Relaxed structures: Ga4TeSe2S

In Ga4TeSe2S, one Te atom in 4 was replaced by Sb, I or Bi. All runs used one cell of 32 atoms, in which the atoms and the lattice relaxed.

Ga4TeSe2S (P3m1), relaxed in PBE+D3(BJ) (GPAW):
{"group": "P3m1", "cell": {"a": 3.823, "c": 15.865}, "sites": [["Ga", "1a", 0, 0, 0.4179], ["Ga", "1a", 0, 0, 0.5718], ["Ga", "1b", "1/3", "2/3", 0.0764], ["Ga", "1b", "1/3", "2/3", 0.9216], ["S", "1a", 0, 0, 0.8589], ["Se", "1a", 0, 0, 0.1493], ["Se", "1c", "2/3", "1/3", 0.3443], ["Te", "1c", "2/3", "1/3", 0.6598]]}

Sb substituting for Te in Ga4TeSe2S (P3m1), 1 in 4, spin-polarized, relaxed in PBE+D3(BJ) (GPAW):
{"group": "P3m1", "cell": {"a": 7.574, "c": 16.05}, "sites": [["Ga", "1b", "1/3", "2/3", 0.0766], ["Ga", "1b", "1/3", "2/3", 0.924], ["Ga", "1c", "2/3", "1/3", 0.4175], ["Ga", "1c", "2/3", "1/3", 0.5697], ["Ga", "3d", 0.156, 0.3119, 0.5693], ["Ga", "3d", 0.1655, 0.3309, 0.4172], ["Ga", "3d", 0.3335, 0.1668, 0.076], ["Ga", "3d", 0.3339, 0.1669, 0.9229], ["S", "1c", "2/3", "1/3", 0.8591], ["S", "3d", 0.1672, 0.3343, 0.8601], ["Sb", "1a", 0, 0, 0.6744], ["Se", "1a", 0, 0, 0.3411], ["Se", "1c", "2/3", "1/3", 0.1494], ["Se", "3d", 0, 0.5, 0.3441], ["Se", "3d", 0.1665, 0.3329, 0.1494], ["Te", "3d", 0.0037, 0.5019, 0.657]]}

I substituting for Te in Ga4TeSe2S (P3m1), 1 in 4, relaxed in PBE+D3(BJ) (GPAW):
{"group": "P3m1", "cell": {"a": 7.66, "c": 15.881}, "sites": [["Ga", "1b", "1/3", "2/3", 0.0767], ["Ga", "1b", "1/3", "2/3", 0.9215], ["Ga", "1c", "2/3", "1/3", 0.4167], ["Ga", "1c", "2/3", "1/3", 0.5715], ["Ga", "3d", 0.1684, 0.3368, 0.4146], ["Ga", "3d", 0.1821, 0.3642, 0.5696], ["Ga", "3d", 0.3326, 0.1663, 0.9224], ["Ga", "3d", 0.3328, 0.1664, 0.0772], ["I", "1a", 0, 0, 0.6555], ["S", "1c", "2/3", "1/3", 0.8602], ["S", "3d", 0.1663, 0.3327, 0.8593], ["Se", "1a", 0, 0, 0.3456], ["Se", "1c", "2/3", "1/3", 0.1496], ["Se", "3d", 0.1669, 0.3338, 0.1498], ["Se", "3d", 0.5012, 0.0024, 0.3421], ["Te", "3d", 0.503, 0.006, 0.6658]]}

Bi substituting for Te in Ga4TeSe2S (P3m1), 1 in 4, spin-polarized, relaxed in PBE+D3(BJ) (GPAW):
{"group": "P3m1", "cell": {"a": 7.587, "c": 16.082}, "sites": [["Bi", "1a", 0, 0, 0.6811], ["Ga", "1b", "1/3", "2/3", 0.0771], ["Ga", "1b", "1/3", "2/3", 0.9247], ["Ga", "1c", "2/3", "1/3", 0.4172], ["Ga", "1c", "2/3", "1/3", 0.5691], ["Ga", "3d", 0.1549, 0.3097, 0.5679], ["Ga", "3d", 0.165, 0.33, 0.4161], ["Ga", "3d", 0.3339, 0.1669, 0.0768], ["Ga", "3d", 0.3348, 0.1674, 0.924], ["S", "1c", "2/3", "1/3", 0.8598], ["S", "3d", 0.167, 0.334, 0.8614], ["Se", "1a", 0, 0, 0.3396], ["Se", "1c", "2/3", "1/3", 0.15], ["Se", "3d", 0.1665, 0.3331, 0.1495], ["Se", "3d", 0.5001, 0.0002, 0.3437], ["Te", "3d", 0.0048, 0.5024, 0.6545]]}
